Crystal record: Sr2TiN2Cl2 (I4/mmm)

The starting structure is that of Sr2RuO4 (I4/mmm), with Ru replaced by Ti and O replaced by equal parts of N and Cl in one ordered arrangement.

PBEsol: plane-wave DFT (VASP), gave the structure
SevenNet-0: machine-learned potential, relaxed for itself
LAK: meta-GGA DFT (VASP), at the PBEsol geometry
RPBE: plane-wave DFT (GPAW), at the PBEsol geometry

Computing times, on virtual CPUs of a shared server
Method | k-points | One run
PBEsol (VASP) | 6×6×6 | not given
RPBE (GPAW) | 6×6×6 | 15 min on 2 CPUs
LAK (VASP) | 6×6×6 | not given
SevenNet-0 | n/a | under 1 s on 1 CPU
One run is the wall time to compute the 7-atom cell from scratch, at fixed geometry with those k-points, plus any analysis of its bands, orbitals and charges, which differs between methods.

A machine-learned potential finds that this structure, once disturbed, distorts and gains at least 13 meV per atom.

The crystal is tetragonal (I4/mmm). Its primitive cell in fractional coordinates:
a, b, c = 4.082, 4.082, 8.009 Å; α, β, γ = 104.76°, 104.76°, 90°
N 0 0.5 0
N 0.5 0 0
Cl 0.1757 0.1757 0.3513
Cl 0.8243 0.8243 0.6487
Ti 0 0 0
Sr 0.6083 0.6083 0.2165
Sr 0.3917 0.3917 0.7835

Property | Method and value
Band gap (eV) | PBEsol gives 0.09, LAK gives 0.42, RPBE gives 0.17
Formation energy (eV/atom) | PBEsol gives −1.773, SevenNet-0 gives −1.739
Volume per atom (Å³) | PBEsol gives 17.78, SevenNet-0 gives 18.47
Bulk modulus (GPa) | SevenNet-0 gives 51

At 0 K, SevenNet-0 finds it unstable, with imaginary vibration at the zone centre (down to 385i cm⁻¹).